Relaxed structures: Ca2NbN3

Biaxial strain was applied to Ca2NbN3 in the (010) plane. Positive strain is tensile. The atoms and the rest of the lattice relaxed, so that the only stress is the imposed one.

Ca2NbN3 (C2/c), -1% biaxial strain in the (010) plane, relaxed in r2SCAN (VASP):
{"group": "C2/c", "cell": {"a": 5.853, "b": 10.713, "c": 11.913, "beta": 94.1}, "sites": [["Ca", "8f", 0.2177, 0.1192, 0.9212], ["Ca", "8f", 0.2347, 0.2041, 0.3614], ["N", "4e", 0, 0.0149, 0.25], ["N", "4e", 0, 0.3937, 0.25], ["N", "8f", 0.1423, 0.335, 0.8827], ["N", "8f", 0.1929, 0.0963, 0.5338], ["Nb", "8f", 0.2288, 0.4983, 0.8391]]}

Ca2NbN3 (C2/c), -1% biaxial strain in the (010) plane, relaxed in PBEsol (Quantum ESPRESSO):
{"group": "C2/c", "cell": {"a": 5.808, "b": 10.61, "c": 11.833, "beta": 94.39}, "sites": [["Ca", "8f", 0.217, 0.1192, 0.921], ["Ca", "8f", 0.2328, 0.2044, 0.3625], ["N", "4e", 0, 0.0174, 0.25], ["N", "4e", 0, 0.3909, 0.25], ["N", "8f", 0.1372, 0.3346, 0.885], ["N", "8f", 0.1898, 0.0967, 0.5338], ["Nb", "8f", 0.2276, 0.4978, 0.8387]]}

Ca2NbN3 (C2/c), -2% biaxial strain in the (010) plane, relaxed in r2SCAN (VASP):
{"group": "C2/c", "cell": {"a": 5.794, "b": 10.786, "c": 11.792, "beta": 94.1}, "sites": [["Ca", "8f", 0.2192, 0.1204, 0.9206], ["Ca", "8f", 0.2349, 0.2044, 0.3594], ["N", "4e", 0, 0.0108, 0.25], ["N", "4e", 0, 0.3925, 0.25], ["N", "8f", 0.1458, 0.3347, 0.881], ["N", "8f", 0.1942, 0.0965, 0.5319], ["Nb", "8f", 0.2283, 0.4991, 0.84]]}

Ca2NbN3 (C2/c), -2% biaxial strain in the (010) plane, relaxed in PBEsol (Quantum ESPRESSO):
{"group": "C2/c", "cell": {"a": 5.749, "b": 10.687, "c": 11.714, "beta": 94.39}, "sites": [["Ca", "8f", 0.2184, 0.1205, 0.9201], ["Ca", "8f", 0.2329, 0.2046, 0.3604], ["N", "4e", 0, 0.0135, 0.25], ["N", "4e", 0, 0.3897, 0.25], ["N", "8f", 0.1407, 0.3344, 0.8833], ["N", "8f", 0.191, 0.0969, 0.5318], ["Nb", "8f", 0.227, 0.4986, 0.8397]]}

Ca2NbN3 (C2/c), -3% biaxial strain in the (010) plane, relaxed in r2SCAN (VASP):
{"group": "C2/c", "cell": {"a": 5.735, "b": 10.87, "c": 11.672, "beta": 94.1}, "sites": [["Ca", "8f", 0.2206, 0.1219, 0.9199], ["Ca", "8f", 0.2356, 0.2048, 0.3572], ["N", "4e", 0, 0.0056, 0.25], ["N", "4e", 0, 0.3917, 0.25], ["N", "8f", 0.1505, 0.3343, 0.879], ["N", "8f", 0.1961, 0.0966, 0.5296], ["Nb", "8f", 0.2279, 0.4999, 0.841]]}

Ca2NbN3 (C2/c), -3% biaxial strain in the (010) plane, relaxed in PBEsol (Quantum ESPRESSO):
{"group": "C2/c", "cell": {"a": 5.69, "b": 10.772, "c": 11.594, "beta": 94.39}, "sites": [["Ca", "8f", 0.2198, 0.122, 0.9194], ["Ca", "8f", 0.2337, 0.2048, 0.3582], ["N", "4e", 0, 0.0086, 0.25], ["N", "4e", 0, 0.3888, 0.25], ["N", "8f", 0.1451, 0.334, 0.8813], ["N", "8f", 0.1924, 0.0972, 0.5297], ["Nb", "8f", 0.2265, 0.4994, 0.8408]]}

Ca2NbN3 (C2/c), -3% biaxial strain in the (010) plane, other dimensions held, relaxed in r2SCAN (VASP):
{"group": "C2/c", "cell": {"a": 5.735, "b": 10.649, "c": 11.672, "beta": 94.1}, "sites": [["Ca", "8f", 0.221, 0.1196, 0.9202], ["Ca", "8f", 0.2325, 0.2055, 0.3577], ["N", "4e", 0, 0.0106, 0.25], ["N", "4e", 0, 0.3896, 0.25], ["N", "8f", 0.1445, 0.3327, 0.8802], ["N", "8f", 0.1956, 0.0958, 0.5298], ["Nb", "8f", 0.227, 0.4988, 0.8404]]}

Ca2NbN3 (C2/c), -3% biaxial strain in the (010) plane, other dimensions held, relaxed in PBEsol (Quantum ESPRESSO):
{"group": "C2/c", "cell": {"a": 5.69, "b": 10.544, "c": 11.594, "beta": 94.39}, "sites": [["Ca", "8f", 0.2203, 0.1194, 0.9197], ["Ca", "8f", 0.2304, 0.2057, 0.3588], ["N", "4e", 0, 0.014, 0.25], ["N", "4e", 0, 0.3869, 0.25], ["N", "8f", 0.1389, 0.3322, 0.8827], ["N", "8f", 0.1922, 0.0961, 0.5298], ["Nb", "8f", 0.2257, 0.4981, 0.84]]}
